Magnetic moments of CsFe2P6O18 (Cm)

The starting structure is that of CsMn2P6O18 (Cm), with Mn replaced by Fe.

VASP relaxed the atoms and the lattice in PBE+U, with PBE PAW potentials (O, P, Fe_pv, Cs_sv), a 520 eV cutoff, Gaussian smearing of 0.05 eV, U = 5.3 eV on Fe d and 3×3×4 k-points along the computed cell's own vectors. r2SCAN was run once at that geometry, with no U, from the same starting spins. The spins are collinear and spin–orbit coupling is left out, so no moment has an orbital part. An atom's moment is the part within a sphere round it, so the atoms' moments needn't add up to the cell's. In a test, such moments on V to Ni lay typically 0.2 to 0.4 μB from measured ordered moments. In a test, a search of spin orders like the one below ended with antiparallel spins for three in four known antiferromagnets, and with parallel ones for seven in eight ferromagnets.

Computing times, on virtual CPUs of a shared Intel Xeon server
Method | k-points | Work | Runs | Total CPU time
PBE+U (VASP) | 3×3×4 | 1 cell of 27 atoms, relaxed | 6 | 5.9 h
r2SCAN (VASP) | 3×3×4 | 1 cell of 27 atoms, fixed geometry | 1 | 76 min
A total includes any relaxation, mostly from another method's geometry, and further runs for band edges, spin states, other properties or references, whose cells and meshes can differ.

In a metal, r2SCAN tends to overstate moments. The PBE+U formation energy is against the pure elements, each relaxed by the same method but with no U on Fe. It includes the fitted corrections of Wang et al. (2021) that the Materials Project uses: −0.687 eV for each O and −2.256 eV for each Fe. In a test on known compounds, such values lay typically 0.05 eV per atom from measured enthalpies, and over 0.18 in one case of ten. It doesn't show whether the crystal is stable against other compounds.

The crystal is monoclinic (Cm). Its 27-atom cell in POSCAR format:
CsFe2P6O18
1.0
5.2695 -6.7933 0.0207
5.2695 6.7933 0.0207
-2.5008 0 5.9344
O P Fe Cs
18 6 2 1
Direct
0.6499 0.6499 0.8919
0.3487 0.3487 0.1019
0.7673 0.4853 0.6315
0.4853 0.7673 0.6315
0.241 0.5186 0.3713
0.5186 0.241 0.3713
0.8153 0.4763 0.0373
0.4763 0.8153 0.0373
0.1784 0.5193 0.9593
0.5193 0.1784 0.9593
0.9666 0.7426 0.9531
0.7426 0.9666 0.9531
0.0354 0.2586 0.0622
0.2586 0.0354 0.0622
0.8147 0.268 0.3361
0.268 0.8147 0.3361
0.1866 0.736 0.6609
0.736 0.1866 0.6609
0.8137 0.5909 0.8945
0.5909 0.8137 0.8945
0.1865 0.4094 0.1081
0.4094 0.1865 0.1081
0.7171 0.287 0.5003
0.287 0.7171 0.5003
0.7761 0.2218 0.9967
0.2218 0.7761 0.9967
0.0449 0.0449 0.4514

Spin moments in μB, in the same order of atoms:
PBE+U: 0.01 0.01 0.00 0.00 0.00 0.00 0.04 0.04 0.04 0.04 0.04 0.04 0.04 0.04 0.04 0.04 0.04 0.04 0.01 0.01 0.01 0.01 0.01 0.01 4.13 4.13 0.00
r2SCAN: 0.01 0.01 0.00 0.00 0.00 0.00 0.05 0.05 0.05 0.05 0.05 0.05 0.05 0.05 0.06 0.06 0.06 0.06 0.01 0.01 0.01 0.01 0.01 0.01 4.01 4.01 0.00

Property | Method and value
Net spin moment of the 27-atom cell | PBE+U gives 9.00 μB, r2SCAN gives 9.00 μB
Formation energy | PBE+U gives −2.537 eV/atom
Volume | PBE+U gives 15.76 Å³ per atom

In PBE+U the state given has parallel spins, and no gap or one of under 0.1 eV. Its spins started with sizes of 5 μB on Fe. The crystal was first relaxed from a start with parallel spins, and one other pattern of signs was then tried at that geometry. The first state is the one given. The other had antiparallel spins that cancel, and lay 18 meV per atom of Fe above it. An order that wasn't tried may lie lower. The relaxation kept the symmetry of the atoms and their starting spins. Any distortions of under 0.02 Å were then averaged out.